Tetragonal Mn3Co3Al2 from first principles

This crystal was derived from Mn3Co3Ga2 (P-4m2; itself made from Fe3Ga by substitution) by replacing Ga by Al.

How was it computed?
Structure relaxed by PBEsol in the program VASP. Relaxed separately: the machine-learned potential PET-OMat-S.

Computing times, on virtual CPUs of a shared server
Method | k-points | One run
PBEsol (VASP) | 10×10×5 | 3.9 min on 4 CPUs
PET-OMat-S | n/a | under 1 s on 1 CPU
One run is the wall time to compute the 8-atom cell from scratch, at fixed geometry with those k-points, plus any analysis of its bands, orbitals and charges, which differs between methods.

A machine-learned potential finds that this structure, once disturbed, distorts and gains at least 30 meV per atom. The density of states is a broadened average over interpolated bands, and can be 20% or more from the value at the Fermi level itself. The formation energy's elemental references include antiferromagnetic fcc Mn. The spins were started parallel, and another order may lie lower.

Where are the atoms?
data_Mn3Co3Al2
_symmetry_space_group_name_H-M 'P-4m2'
_symmetry_Int_Tables_number 115
_cell_length_a 3.501
_cell_length_b 3.501
_cell_length_c 7.489
_cell_angle_alpha 90
_cell_angle_beta 90
_cell_angle_gamma 90
loop_
_atom_site_label
_atom_site_fract_x
_atom_site_fract_y
_atom_site_fract_z
Mn1 0.5 0.5 0
Mn2 0 0.5 0.2548
Co1 0.5 0 0.2482
Co2 0.5 0.5 0.5
Al1 0 0 0
Al2 0 0 0.5

What does the calculation predict?
Property | PBEsol | PET-OMat-S
Formation energy (eV/atom) | −0.128 | −0.181
Spin moment per atom (μB) | 1.21 | n/a
Volume per atom (Å³) | 11.47 | 12.20
Density of states at E_F (states/eV per atom) | 1.20 | n/a

It has no band gap in PBEsol, and the states at the Fermi level are mainly Co d and Mn d.

What is known of its stability?
At 0 K, PET-OMat-S finds it unstable against strain.